Computed properties of Ta6GeSi2 (P-62m)

This crystal was modelled from Ti6GeSi2 (P-62m) by replacing Ti by Ta.

Method
We optimised the atoms and lattice with plane-wave PBEsol in our DFT code, keeping the symmetry. For comparison we relaxed it with the hybrid HSE06 (our DFT code), the machine-learned potential PET-OMat-S and TM (VASP).

Computing times, on virtual CPUs of a shared AMD EPYC server
Method | k-points | One run
PBEsol (our DFT code) | 6×6×9 | 34 s on 1 CPU
r2SCAN (our DFT code) | 6×6×9 | 65 s on 1 CPU
TM (VASP) | 6×6×9 | not given
HSE06 (our DFT code) | 6×6×9 | 44 s on 8 CPUs
HSEsol (our DFT code) | 6×6×9 | 50 s on 8 CPUs
PET-OMat-S | n/a | under 1 s on 1 CPU
One run is the wall time to compute the 9-atom cell from scratch, at fixed geometry with those k-points, plus any analysis of its bands, orbitals and charges, which differs between methods.

A machine-learned potential finds that this structure, once disturbed, distorts and gains at least 14 meV per atom. PBEsol: This metal's shear constants change too much with the k-mesh or smearing to give. HSE06 tends to make a metal's bands too wide and its moments too large, so a GGA is often nearer to measurement. TM is Tao and Mo's meta-GGA, which comes from an expansion of the density matrix. The density of states is a broadened average over interpolated bands, and can be 20% or more from the value at the Fermi level itself.

Properties
Formation energy (eV/atom): PBEsol gives −0.379, HSE06 gives −0.421, PET-OMat-S gives −0.366, TM gives −0.439
Volume per atom (Å³): PBEsol gives 16.24, HSE06 gives 16.45, PET-OMat-S gives 16.73, TM gives 16.32
Bulk modulus (GPa): PET-OMat-S gives 198
Density of states at E_F (states/eV per atom): PBEsol gives 0.86, HSE06 gives 0.69, TM gives 0.87

It has no band gap in PBEsol, and the states at the Fermi level are mainly Ta d. It has none in HSE06 or HSEsol either.

Stability
At 0 K, PET-OMat-S finds it unstable, with imaginary vibration at the zone centre (down to 44i cm⁻¹).

Structure
data_Ta6GeSi2
_symmetry_space_group_name_H-M 'P-62m'
_symmetry_Int_Tables_number 189
_cell_length_a 7.062
_cell_length_b 7.062
_cell_length_c 3.383
_cell_angle_alpha 90
_cell_angle_beta 90
_cell_angle_gamma 120
loop_
_atom_site_label
_atom_site_fract_x
_atom_site_fract_y
_atom_site_fract_z
Si1 0.3333 0.6667 0.5
Ta1 0 0.4076 0
Ta2 0 0.7325 0.5
Ge1 0 0 0